HgSnSeTe (Amm2)

This crystal was built from PbSnSeTe (Amm2; itself made from PbSe by substitution) by replacing Pb by Hg.

Method
Our DFT code relaxed the cell in r2SCAN+rVV10, with our DFT code's soft PAW datasets, plane waves to 500 eV, Gaussian smearing of 0.1 eV. That geometry also served for the hybrid HSE06 (VASP) and RPA@r2SCAN (VASP). A copy was also relaxed with rVV10 (our DFT code).

Computing times, on virtual CPUs of a shared AMD EPYC server
Method | k-points | One run
r2SCAN+rVV10 (our DFT code) | 8×9×9 | 85 s on 1 CPU
r2SCAN+rVV10 (VASP) | 8×9×9 | not given
rVV10 (our DFT code) | 8×9×9 | 55 s on 1 CPU
SCAN (VASP) | 8×9×9 | not given
HSE06 (VASP) | 8×8×8 | not given
HISS (our DFT code) | 5×5×5 | 53 s on 2 CPUs
RPA@r2SCAN (VASP) | n/a | not given
One run is the wall time to compute the 4-atom cell from scratch, at fixed geometry with those k-points, plus any analysis of its bands, orbitals and charges, which differs between methods. HSE06 (VASP) takes its exact exchange from every second k-point along each axis. The RPA's time for a cell covers about twenty starts of its program, on the primitive cell and several k-meshes, which count as one run.

A machine-learned potential finds that this structure, once disturbed, distorts and gains at least 60 meV per atom. The RPA's numerical error is about 5 meV per atom in a crystal with a clear gap and 15 in one without, or at times three times that, so it doesn't resolve smaller differences. The Fermi velocity is from interpolated bands, which at times puts it 10 to 20% too low. HSE06 tends to make a metal's bands too wide and its moments too large, so a GGA is often nearer to measurement. The density of states is a broadened average over interpolated bands, and can be 20% or more from the value at the Fermi level itself.

Structure
The crystal is orthorhombic (Amm2). Its primitive cell in fractional coordinates:
a, b, c = 4.169, 6.973, 6.973 Å; α, β, γ = 34.04°, 90°, 90°
Se 0 0.8603 0.8603
Sn 0 0.6616 0.6616
Te 0.5 0.1067 0.1067
Hg 0.5 0.3714 0.3714

Stability
At 0 K, rVV10 finds almost no stiffness against one strain.

Properties
Property | r2SCAN+rVV10 | HSE06 | rVV10 | RPA@r2SCAN
Formation energy (eV/atom) | −0.152 | n/a | −0.122 | −0.122
Volume per atom (Å³) | 28.37 | n/a | 30.27 | n/a
Density of states at E_F (states/eV per atom) | 0.35 | 0.31 | 0.44 | n/a
Highest phonon at Γ (cm⁻¹) | n/a | n/a | 167 | n/a
Mean Fermi velocity (10⁵ m/s) | 10.1 | 11.9 | 8.4 | n/a

It has no band gap in r2SCAN+rVV10. It has none in HSE06 either. With 11×12×12 k-points in place of 8×9×9, r2SCAN+rVV10 gives a mean Fermi velocity of 11.0 × 10⁵ m/s.